Crystal record: Bi2Sb2S3Te3 (R3m)

The starting structure is that of Bi2Sb2Se3Te3 (R3m), with Se replaced by S.

We optimised the atoms and lattice with plane-wave PBE+D3(BJ) in VASP, keeping the symmetry. We then ran the hybrid HSE06 (VASP) on the result. For comparison we relaxed it with the machine-learned potential SevenNet-0+D3(BJ).

Computing times, on virtual CPUs of a shared server
Method | k-points | One run
PBE+D3(BJ) (VASP) | 7×7×1 | 2.6 min on 1 CPU
r2SCAN+D3(BJ) (VASP) | 7×7×1 | 6.1 min on 1 CPU
HSE06 (VASP) | 4×4×1 | 3.1 min on 2 CPUs
SevenNet-0+D3(BJ) | n/a | under 1 s on 1 CPU
One run is the wall time to compute the 10-atom cell from scratch, at fixed geometry with those k-points, plus any analysis of its bands, orbitals and charges, which differs between methods.

Spin-orbit coupling is left out of the properties listed below, though the crystal holds Bi and Te. The formation energy's elemental references include the S8 molecule. A review of the runs doubts the harmonic-mean electron mass, as the k-points may have missed a band edge, or a crossing of bands.

The crystal is trigonal (R3m). Its primitive cell in extended XYZ format, in Å:
10
Lattice="-2.0707 -3.5794 0.0014 -4.1352 0.0036 0.0014 2.062 1.1881 -19.0374" pbc="T T T"
S -4.144 -2.388 -18.881
S -2.072 -1.194 -9.679
S -4.142 -2.386 -12.825
Sb -0.006 -0.003 -17.193
Sb -4.14 -2.385 -7.996
Te -2.07 -1.193 -3.436
Te -2.074 -1.195 -15.444
Te -0.002 -0.001 -6.232
Bi -0.004 -0.002 -11.43
Bi -4.138 -2.384 -1.574

Property | PBE+D3(BJ) | HSE06 | SevenNet-0+D3(BJ)
Band gap (eV) | 0.42 | 0.62 | n/a
Formation energy (eV/atom) | −0.306 | n/a | −0.320
Volume per atom (Å³) | 28.19 | n/a | 28.36
Bulk modulus (GPa) | 40 | n/a | 44
Harmonic-mean electron mass (m_e) | 0.579 | n/a | n/a

In PBE+D3(BJ) the gap is direct. In Quantum ESPRESSO, PBE+D3(BJ) gives a harmonic-mean electron mass of 0.630 m_e.

At 0 K, PBE+D3(BJ) finds no imaginary vibration at the zone centre.